Relaxed structures: Ca2SnBiO6

One point defect at a time was put into Ca2SnBiO6: Bi-on-Ca antisite (site 1 of 2); Bi-on-Ca antisite (site 2 of 2); H interstitial. The perfect cell has 30 atoms. Its lattice was held, and the atoms relaxed.

A neutral Bi-on-Ca antisite (site 1 of 2) in Ca2SnBiO6 (R3), 30-atom cell, relaxed in r2SCAN:
30
Lattice="-5.7286 0 0 2.8643 -4.9611 0 0 0 14.6406" pbc="T T T"
O -1.99 -2.966 0.695
O -4.438 -1.754 0.695
O -2.164 -0.24 0.695
Bi 0 -3.307 1.73
Ca -2.864 -1.654 2.554
O -1.069 -4.706 3.333
O 1.746 -3.534 3.333
O -0.677 -1.683 3.333
Sn 0 0 4.193
Ca 0 -3.307 4.962
O -2.252 -3.449 5.637
O -4.726 -1.286 5.637
O -1.615 -0.225 5.637
Bi -2.864 -1.654 6.535
Ca 0 0 7.453
O -3.947 -2.947 7.915
O -1.203 -1.944 7.915
O -3.443 -0.07 7.915
Sn 0 -3.307 8.93
Ca -2.864 -1.654 9.734
O 0.955 -4.609 10.214
O -1.605 -3.483 10.214
O 0.65 -1.83 10.214
Bi 0 0 11.274
Ca 0 -3.307 12.138
O -3.572 -3.293 12.954
O -1.091 -1.447 12.954
O -3.93 -0.222 12.954
Sn -2.864 -1.654 13.955
Bi 0 0 14.576

A neutral Bi-on-Ca antisite (site 1 of 2) in Ca2SnBiO6 (R3), 30-atom cell, relaxed in PBEsol:
30
Lattice="-5.7175 0 0 2.8588 -4.9515 0 0 0 14.6503" pbc="T T T"
O -1.999 -2.968 0.715
O -4.429 -1.736 0.715
O -2.148 -0.248 0.715
Bi 0 -3.301 1.732
Ca -2.859 -1.651 2.555
O -1.052 -4.691 3.314
O 1.729 -3.517 3.314
O -0.678 -1.695 3.314
Sn 0 0 4.175
Ca 0 -3.301 4.954
O -2.23 -3.455 5.62
O -4.735 -1.292 5.62
O -1.61 -0.204 5.62
Bi -2.859 -1.651 6.53
Ca 0 0 7.413
O -3.926 -2.963 7.936
O -1.188 -1.919 7.936
O -3.462 -0.07 7.936
Sn 0 -3.301 8.947
Ca -2.859 -1.651 9.716
O 0.927 -4.616 10.257
O -1.602 -3.447 10.257
O 0.675 -1.841 10.257
Bi 0 0 11.279
Ca 0 -3.301 12.136
O -3.575 -3.3 12.974
O -1.072 -1.446 12.974
O -3.929 -0.206 12.974
Sn -2.859 -1.651 13.964
Bi 0 0 14.576

A neutral Bi-on-Ca antisite (site 1 of 2) in Ca2SnBiO6 (R3), 30-atom cell, relaxed in r2SCAN+SOC:
30
Lattice="-5.7298 0 0 2.8649 -4.9621 0 0 0 14.6491" pbc="T T T"
O -1.993 -2.966 0.698
O -4.437 -1.753 0.698
O -2.165 -0.243 0.698
Bi 0 -3.308 1.726
Ca -2.865 -1.654 2.557
O -1.067 -4.712 3.343
O 1.749 -3.53 3.343
O -0.682 -1.682 3.343
Sn 0 0 4.196
Ca 0 -3.308 4.959
O -2.25 -3.452 5.646
O -4.729 -1.288 5.646
O -1.616 -0.222 5.646
Bi -2.865 -1.654 6.534
Ca 0 0 7.458
O -3.945 -2.947 7.922
O -1.205 -1.943 7.922
O -3.445 -0.072 7.922
Sn 0 -3.308 8.927
Ca -2.865 -1.654 9.736
O 0.957 -4.609 10.215
O -1.605 -3.487 10.215
O 0.648 -1.829 10.215
Bi 0 0 11.273
Ca 0 -3.308 12.141
O -3.579 -3.287 12.962
O -1.094 -1.456 12.962
O -3.922 -0.219 12.962
Sn -2.865 -1.654 13.963
Bi 0 0 14.577

A neutral Bi-on-Ca antisite (site 2 of 2) in Ca2SnBiO6 (R3), 30-atom cell, relaxed in r2SCAN:
30
Lattice="-5.7286 0 0 2.8643 -4.9611 0 0 0 14.6406" pbc="T T T"
Ca 0 0 0
O -1.871 -2.953 0.443
O -4.486 -1.864 0.443
O -2.236 -0.144 0.443
Bi 0 -3.307 1.625
Ca -2.864 -1.654 2.363
O -1.081 -4.813 3.235
O 1.845 -3.49 3.235
O -0.764 -1.618 3.235
Sn 0 0 4.192
Ca 0 -3.307 4.798
O 1.342 -4.896 5.708
O -2.047 -3.675 5.708
O 0.705 -1.35 5.708
Bi -2.864 -1.654 6.478
Bi 0 0 7.392
O -3.987 -2.889 8.14
O -1.233 -2.008 8.14
O -3.373 -0.064 8.14
Sn 0 -3.307 9.049
Ca -2.864 -1.654 9.821
O 1.029 -4.573 10.472
O -1.61 -3.566 10.472
O 0.581 -1.783 10.472
Bi 0 0 11.417
Ca 0 -3.307 12.354
O -3.43 -3.371 12.776
O -1.094 -1.285 12.776
O -4.069 -0.305 12.776
Sn -2.864 -1.654 13.83

A neutral Bi-on-Ca antisite (site 2 of 2) in Ca2SnBiO6 (R3), 30-atom cell, relaxed in PBEsol:
30
Lattice="-5.7175 0 0 2.8588 -4.9515 0 0 0 14.6503" pbc="T T T"
O -1.891 -2.962 0.477
O -4.478 -1.833 0.477
O -2.207 -0.157 0.477
Bi 0 -3.301 1.625
Ca -2.859 -1.651 2.361
O -1.061 -4.792 3.23
O 1.822 -3.475 3.23
O -0.761 -1.637 3.23
Sn 0 0 4.171
Ca 0 -3.301 4.792
O 1.328 -4.903 5.688
O -2.051 -3.65 5.688
O 0.723 -1.35 5.688
Bi -2.859 -1.651 6.475
Bi 0 0 7.394
O -3.963 -2.904 8.143
O -1.222 -1.98 8.143
O -3.392 -0.068 8.143
Sn 0 -3.301 9.058
Ca -2.859 -1.651 9.812
O 1.003 -4.582 10.48
O -1.611 -3.529 10.48
O 0.607 -1.792 10.48
Bi 0 0 11.429
Ca 0 -3.301 12.335
O -3.448 -3.371 12.809
O -1.074 -1.301 12.809
O -4.054 -0.28 12.809
Sn -2.859 -1.651 13.852
Ca 0 0 14.639

A neutral Bi-on-Ca antisite (site 2 of 2) in Ca2SnBiO6 (R3), 30-atom cell, relaxed in r2SCAN+SOC:
30
Lattice="-5.7298 0 0 2.8649 -4.9621 0 0 0 14.6491" pbc="T T T"
O -1.872 -2.953 0.44
O -4.487 -1.865 0.44
O -2.236 -0.144 0.44
Bi 0 -3.308 1.617
Ca -2.865 -1.654 2.366
O -1.081 -4.823 3.245
O 1.852 -3.487 3.245
O -0.771 -1.615 3.245
Sn 0 0 4.198
Ca 0 -3.308 4.791
O 1.347 -4.884 5.721
O -2.038 -3.686 5.721
O 0.692 -1.354 5.721
Bi -2.865 -1.654 6.484
Bi 0 0 7.392
O -3.99 -2.876 8.146
O -1.244 -2.017 8.146
O -3.361 -0.069 8.146
Sn 0 -3.308 9.047
Ca -2.865 -1.654 9.825
O 1.029 -4.571 10.479
O -1.608 -3.568 10.479
O 0.579 -1.786 10.479
Bi 0 0 11.417
Ca 0 -3.308 12.355
O -3.431 -3.373 12.783
O -1.093 -1.285 12.783
O -4.07 -0.304 12.783
Sn -2.865 -1.654 13.832
Ca 0 0 14.641

A neutral H interstitial in Ca2SnBiO6 (R3), 30-atom cell, relaxed in r2SCAN:
31
Lattice="-5.7286 0 0 2.8643 -4.9611 0 0 0 14.6406" pbc="T T T"
O -1.85 -2.932 0.389
O -4.479 -1.893 0.389
O -2.264 -0.136 0.389
Bi 0 -3.307 1.514
Ca -2.864 -1.654 2.311
H 0 0 2.536
O -1.356 -4.838 2.992
O 2.003 -3.716 2.992
O -0.648 -1.368 2.992
Sn 0 0 4.466
Ca 0 -3.307 4.684
O 1.22 -4.912 5.645
O -2 -3.561 5.645
O 0.78 -1.449 5.645
Bi -2.864 -1.654 6.606
Ca 0 0 7.526
O -3.913 -3.034 8.243
O -1.144 -1.872 8.243
O -3.536 -0.055 8.243
Sn 0 -3.307 9.053
Ca -2.864 -1.654 9.863
O 1.007 -4.585 10.517
O -1.61 -3.54 10.517
O 0.603 -1.797 10.517
Bi 0 0 11.397
Ca 0 -3.307 12.348
O -3.431 -3.385 12.773
O -1.082 -1.279 12.773
O -4.08 -0.297 12.773
Sn -2.864 -1.654 13.764
Ca 0 0 14.609

A neutral H interstitial in Ca2SnBiO6 (R3), 30-atom cell, relaxed in PBEsol:
31
Lattice="-5.7175 0 0 2.8588 -4.9515 0 0 0 14.6503" pbc="T T T"
O -1.87 -2.94 0.413
O -4.47 -1.862 0.413
O -2.236 -0.149 0.413
Bi 0 -3.301 1.518
Ca -2.859 -1.651 2.305
H 0 0 2.532
O -1.347 -4.818 2.99
O 1.988 -3.709 2.99
O -0.64 -1.376 2.99
Sn 0 0 4.47
Ca 0 -3.301 4.682
O 1.21 -4.892 5.658
O -1.983 -3.553 5.658
O 0.773 -1.458 5.658
Bi -2.859 -1.651 6.607
Ca 0 0 7.523
O -3.89 -3.035 8.243
O -1.144 -1.852 8.243
O -3.542 -0.065 8.243
Sn 0 -3.301 9.047
Ca -2.859 -1.651 9.854
O 0.986 -4.587 10.521
O -1.607 -3.512 10.521
O 0.621 -1.804 10.521
Bi 0 0 11.4
Ca 0 -3.301 12.33
O -3.445 -3.386 12.792
O -1.063 -1.291 12.792
O -4.068 -0.275 12.792
Sn -2.859 -1.651 13.779
Ca 0 0 14.604

A neutral H interstitial in Ca2SnBiO6 (R3), 30-atom cell, relaxed in r2SCAN+SOC:
31
Lattice="-5.7298 0 0 2.8649 -4.9621 0 0 0 14.6491" pbc="T T T"
O -1.849 -2.932 0.386
O -4.48 -1.895 0.386
O -2.266 -0.135 0.386
Bi 0 -3.308 1.506
Ca -2.865 -1.654 2.314
H 0 0 2.539
O -1.357 -4.851 2.998
O 2.015 -3.712 2.998
O -0.657 -1.361 2.998
Sn 0 0 4.469
Ca 0 -3.308 4.673
O 1.22 -4.908 5.65
O -1.996 -3.565 5.65
O 0.775 -1.452 5.65
Bi -2.865 -1.654 6.604
Ca 0 0 7.529
O -3.913 -3.039 8.253
O -1.141 -1.869 8.253
O -3.541 -0.054 8.253
Sn 0 -3.308 9.057
Ca -2.865 -1.654 9.863
O 1.005 -4.587 10.527
O -1.61 -3.539 10.527
O 0.605 -1.798 10.527
Bi 0 0 11.4
Ca 0 -3.308 12.356
O -3.433 -3.387 12.783
O -1.08 -1.28 12.783
O -4.081 -0.296 12.783
Sn -2.865 -1.654 13.767
Ca 0 0 14.617
